Relaxed structures: Pt7Cu

In Pt7Cu, every Cu atom was replaced by Mg or Zn. Each began in the structure of Pt7Cu, and the atoms and the lattice relaxed within its symmetry.

Pt7Cu (Fm-3m), relaxed in optB86b-vdW (VASP):
{"group": "Fm-3m", "cell": {"a": 7.824}, "sites": [["Cu", "4b", 0, 0, 0.5], ["Pt", "4a", 0, 0, 0], ["Pt", "24d", 0, 0.25, 0.25]]}

Pt7Cu (Fm-3m), relaxed in rev-vdW-DF2 (CP2K):
{"group": "Fm-3m", "cell": {"a": 7.843}, "sites": [["Cu", "4b", 0, 0, 0.5], ["Pt", "4a", 0, 0, 0], ["Pt", "24d", 0, 0.25, 0.25]]}

Pt7Mg (Fm-3m), relaxed in optB86b-vdW (VASP):
{"group": "Fm-3m", "cell": {"a": 7.883}, "sites": [["Mg", "4b", 0, 0, 0.5], ["Pt", "4a", 0, 0, 0], ["Pt", "24d", 0, 0.25, 0.25]]}

Pt7Mg (Fm-3m), relaxed in HISS (our DFT code):
{"group": "Fm-3m", "cell": {"a": 7.822}, "sites": [["Mg", "4b", 0, 0, 0.5], ["Pt", "4a", 0, 0, 0], ["Pt", "24d", 0, 0.25, 0.25]]}

Pt7Zn (Fm-3m), relaxed in PBEsol (our DFT code):
{"group": "Fm-3m", "cell": {"a": 7.793}, "sites": [["Pt", "4a", 0, 0, 0], ["Pt", "24d", 0, 0.25, 0.25], ["Zn", "4b", 0, 0, 0.5]]}

Pt7Zn (Fm-3m), relaxed in optB86b-vdW (VASP):
{"group": "Fm-3m", "cell": {"a": 7.855}, "sites": [["Pt", "4a", 0, 0, 0], ["Pt", "24d", 0, 0.25, 0.25], ["Zn", "4b", 0, 0, 0.5]]}

Pt7Zn (Fm-3m), relaxed in BEEF-vdW (VASP):
{"group": "Fm-3m", "cell": {"a": 7.946}, "sites": [["Pt", "4a", 0, 0, 0], ["Pt", "24d", 0, 0.25, 0.25], ["Zn", "4b", 0, 0, 0.5]]}

Pt7Zn (Fm-3m), relaxed in HISS (our DFT code):
{"group": "Fm-3m", "cell": {"a": 7.793}, "sites": [["Pt", "4a", 0, 0, 0], ["Pt", "24d", 0, 0.25, 0.25], ["Zn", "4b", 0, 0, 0.5]]}

Pt7Zn (Fm-3m), relaxed in HSE06 (our DFT code):
{"group": "Fm-3m", "cell": {"a": 7.818}, "sites": [["Pt", "4a", 0, 0, 0], ["Pt", "24d", 0, 0.25, 0.25], ["Zn", "4b", 0, 0, 0.5]]}

Pt7Zn (Fm-3m), relaxed in rev-vdW-DF2 (CP2K):
{"group": "Fm-3m", "cell": {"a": 7.87}, "sites": [["Pt", "4a", 0, 0, 0], ["Pt", "24d", 0, 0.25, 0.25], ["Zn", "4b", 0, 0, 0.5]]}
